Relaxed structures: V2AlC

The amount of Zn in V2AlC was varied, by putting it in place of one Al atom in cells of 32 and 16 atoms. In each cell the atoms and the lattice relaxed.

Zn substituting for Al in V2AlC (P63/mmc), 12.5% Zn, relaxed in r2SCAN (VASP):
{"group": "P-6m2", "cell": {"a": 5.767, "c": 13.133}, "sites": [["Al", "1f", "2/3", "1/3", 0.5], ["Al", "3j", 0.5001, 0.0001, 0], ["Al", "3k", 0.1666, 0.3333, 0.5], ["C", "2h", "1/3", "2/3", 0.2494], ["C", "6n", 0.3332, 0.1666, 0.2499], ["V", "2g", 0, 0, 0.3361], ["V", "2i", "2/3", "1/3", 0.1643], ["V", "6n", 0.0002, 0.5001, 0.3361], ["V", "6n", 0.1665, 0.333, 0.1641], ["Zn", "1a", 0, 0, 0]]}

Zn substituting for Al in V2AlC (P63/mmc), 12.5% Zn, relaxed in PBE (VASP):
{"group": "P-6m2", "cell": {"a": 5.814, "c": 13.147}, "sites": [["Al", "1f", "2/3", "1/3", 0.5], ["Al", "3j", 0.5, 0.0001, 0], ["Al", "3k", 0.1666, 0.3331, 0.5], ["C", "2h", "1/3", "2/3", 0.2497], ["C", "6n", 0.3333, 0.1666, 0.2499], ["V", "2g", 0, 0, 0.3352], ["V", "2i", "2/3", "1/3", 0.1652], ["V", "6n", 0, 0.5, 0.3353], ["V", "6n", 0.1667, 0.3334, 0.1652], ["Zn", "1a", 0, 0, 0]]}

Zn substituting for Al in V2AlC (P63/mmc), 12.5% Zn, relaxed in PBEsol (GPAW):
{"group": "P-6m2", "cell": {"a": 5.772, "c": 13.053}, "sites": [["Al", "1f", "2/3", "1/3", 0.5], ["Al", "3j", 0.5002, 0.0004, 0], ["Al", "3k", 0.1666, 0.3332, 0.5], ["C", "2h", "1/3", "2/3", 0.2494], ["C", "6n", 0.3332, 0.1666, 0.2498], ["V", "2g", 0, 0, 0.3353], ["V", "2i", "2/3", "1/3", 0.165], ["V", "6n", 0.0002, 0.5001, 0.3353], ["V", "6n", 0.1665, 0.333, 0.1647], ["Zn", "1a", 0, 0, 0]]}

Zn substituting for Al in V2AlC (P63/mmc), 12.5% Zn, relaxed in LDA (CP2K):
{"group": "P-6m2", "cell": {"a": 5.713, "c": 12.888}, "sites": [["Al", "1f", "2/3", "1/3", 0.5], ["Al", "3j", 0.5002, 0.0004, 0], ["Al", "3k", 0.1666, 0.3332, 0.5], ["C", "2h", "1/3", "2/3", 0.2494], ["C", "6n", 0.3333, 0.1666, 0.2498], ["V", "2g", 0, 0, 0.3355], ["V", "2i", "2/3", "1/3", 0.1647], ["V", "6n", 0.0002, 0.5001, 0.3356], ["V", "6n", 0.1665, 0.333, 0.1645], ["Zn", "1a", 0, 0, 0]]}

Zn substituting for Al in V2AlC (P63/mmc), 25% Zn, relaxed in r2SCAN (VASP):
16
Lattice="2.892 0 0 -1.446 2.5046 0 0 0 26.1637" pbc="T T T"
C 0 0 0.028
V 1.446 0.835 1.114
Zn 0 1.67 3.27
V 1.446 0.835 5.427
C 0 0 6.513
V 0 1.67 7.641
Al 1.446 0.835 9.807
V 0 1.67 11.949
C 0 0 13.077
V 1.446 0.835 14.205
Al 0 1.67 16.352
V 1.446 0.835 18.499
C 0 0 19.627
V 0 1.67 20.755
Al 1.446 0.835 22.898
V 0 1.67 25.063

Zn substituting for Al in V2AlC (P63/mmc), 25% Zn, relaxed in PBE (VASP):
16
Lattice="2.9137 0 0 -1.4568 2.5233 0 0 0 26.2134" pbc="T T T"
C 0 0 0.015
V 1.457 0.841 1.094
Zn 0 1.682 3.277
V 1.457 0.841 5.459
C 0 0 6.538
V 0 1.682 7.657
Al 1.457 0.841 9.834
V 0 1.682 11.988
C 0 0 13.107
V 1.457 0.841 14.226
Al 0 1.682 16.383
V 1.457 0.841 18.541
C 0 0 19.659
V 0 1.682 20.778
Al 1.457 0.841 22.933
V 0 1.682 25.11

Zn substituting for Al in V2AlC (P63/mmc), 25% Zn, relaxed in PBEsol (GPAW):
16
Lattice="2.8921 0 0 -1.446 2.5046 0 0 0 25.9947" pbc="T T T"
C 0 0 0.035
V 1.446 0.835 1.113
Zn 0 1.67 3.249
V 1.446 0.835 5.386
C 0 0 6.463
V 0 1.67 7.577
Al 1.446 0.835 9.737
V 0 1.67 11.877
C 0 0 12.991
V 1.446 0.835 14.104
Al 0 1.67 16.247
V 1.446 0.835 18.389
C 0 0 19.503
V 0 1.67 20.616
Al 1.446 0.835 22.756
V 0 1.67 24.917

Zn substituting for Al in V2AlC (P63/mmc), 25% Zn, relaxed in LDA (CP2K):
16
Lattice="2.8616 0 0 -1.4308 2.4782 0 0 0 25.6806" pbc="T T T"
C 0 0 0.031
V 1.431 0.826 1.1
Zn 0 1.652 3.21
V 1.431 0.826 5.32
C 0 0 6.389
V 0 1.652 7.492
Al 1.431 0.826 9.622
V 0 1.652 11.731
C 0 0 12.835
V 1.431 0.826 13.938
Al 0 1.652 16.05
V 1.431 0.826 18.163
C 0 0 19.266
V 0 1.652 20.369
Al 1.431 0.826 22.479
V 0 1.652 24.608
